Relaxed structures: LiAgCSe3

In LiAgCSe3 at 6 GPa, every C atom was replaced by Si or Ge. Each began in the structure of LiAgCSe3, and the atoms and the lattice relaxed at 6 GPa within its symmetry.

LiAgSiSe3 (Cc), at 6 GPa, relaxed in PBEsol (GPAW):
{"group": "Cc", "cell": {"a": 11.319, "b": 6.599, "c": 6.536, "beta": 110.54}, "sites": [["Ag", "4a", 0.1614, 0.4311, 0.2457], ["Li", "4a", 0.3293, 0.1516, 0.5548], ["Se", "4a", 0.1577, 0.0403, 0.177], ["Se", "4a", 0.3686, 0.3878, 0.8838], ["Se", "4a", 0.4779, 0.0779, 0.3469], ["Si", "4a", 0.0052, 0.0929, 0.7918]]}
